Computed properties of Hf2TaSe6 (C2/m)

The starting structure is a calculated one from the Alexandria database (agm005756540).

How was it computed?
We optimised the atoms and lattice with plane-wave r2SCAN+D3(BJ) in our DFT code, keeping the symmetry. For comparison we relaxed it with rVV10 (our DFT code).

Computing times, on virtual CPUs of a shared AMD EPYC server
Method | k-points | One run
r2SCAN+D3(BJ) (our DFT code) | 8×4×8 | 2.6 min on 1 CPU
r2SCAN+D3(BJ) (VASP) | 8×4×8 | not given
rVV10 (our DFT code) | 8×4×8 | 1.7 min on 1 CPU
r2SCAN+SOC (our DFT code) | 8×4×8 | 2.4 min on 4 CPUs
r2SCAN-L (VASP) | 8×4×8 | not given
HSE06+D3(BJ) (our DFT code) | 8×4×8 | 86 s on 12 CPUs
One run is the wall time to compute the 9-atom cell from scratch, at fixed geometry with those k-points, plus any analysis of its bands, orbitals and charges, which differs between methods.

The density of states is a broadened average over interpolated bands, and can be 20% or more from the value at the Fermi level itself. The k-mesh alone can make changes of about 3% in the density of states, so its trend here is hardly resolved.

Where are the atoms?
The crystal is monoclinic (C2/m). Its primitive cell in POSCAR format:
Hf2TaSe6
1.0
0 3.6512 0
-2.4788 0 7.2318
8.2422 -1.8256 0.3308
Se Hf Ta
6 2 1
Direct
0.1639 0.0773 0.3279
0.8361 0.9227 0.6721
0.1659 0.583 0.3319
0.834 0.417 0.6681
0.5028 0.7579 0.0057
0.4972 0.2421 0.9943
0.3345 0.6686 0.6689
0.6655 0.3314 0.3311
0 0 0

What is known of its stability?
At 0 K, rVV10 finds no imaginary vibration at the zone centre.

What does the calculation predict?
Property | r2SCAN+D3(BJ) | rVV10
Formation energy (eV/atom) | −1.302 | −1.059
Volume per atom (Å³) | 24.51 | 25.19
Bulk modulus (GPa) | n/a | 37
Density of states at E_F (states/eV per atom) | 0.31 | 0.34
Shear modulus (GPa) | n/a | 18
Highest phonon at Γ (cm⁻¹) | n/a | 222

It has no band gap in r2SCAN+D3(BJ), and the states at the Fermi level are mainly Ta d and Hf d. It has none in HSE06+D3(BJ) either.